TaNbO2S2 (Cm)

The starting structure is that of NbS2 (R3m), with half of the Nb replaced by Ta and half of the S replaced by O in one ordered arrangement.

How was it computed?
The geometry is from PBE+D3(BJ) (VASP, 520 eV cutoff) under symmetry constraints.

Computing times, on virtual CPUs of a shared server
Method | k-points | One run
PBE+D3(BJ) (VASP) | 11×7×11 | 3.2 min on 2 CPUs
One run is the wall time to compute the 6-atom cell from scratch, at fixed geometry with those k-points, plus any analysis of its bands, orbitals and charges, which differs between methods.

The density of states is a broadened average over interpolated bands, and can be 20% or more from the value at the Fermi level itself. The formation energy's elemental references include the S8 molecule.

Where are the atoms?
Monoclinic, Cm (No. 8), with a = 11.347 Å, b = 3.166 Å, c = 5.298 Å, β = 90.0°
O 2a (0.9084, 0, 0.330), 2a (0.5927, 0, 0.837)
S 2a (0.1500, 0, 0.344), 2a (0.3504, 0, 0.845)
Nb 2a (0.4940, 0, 0.488)
Ta 2a (0.0066, 0, 0.989)

What does the calculation predict?
Property | PBE+D3(BJ)
Formation energy (eV/atom) | −1.722
Volume per atom (Å³) | 15.86
Density of states at E_F (states/eV per atom) | 0.43

It has no band gap in PBE+D3(BJ), and the states at the Fermi level are mainly Nb d and Ta d.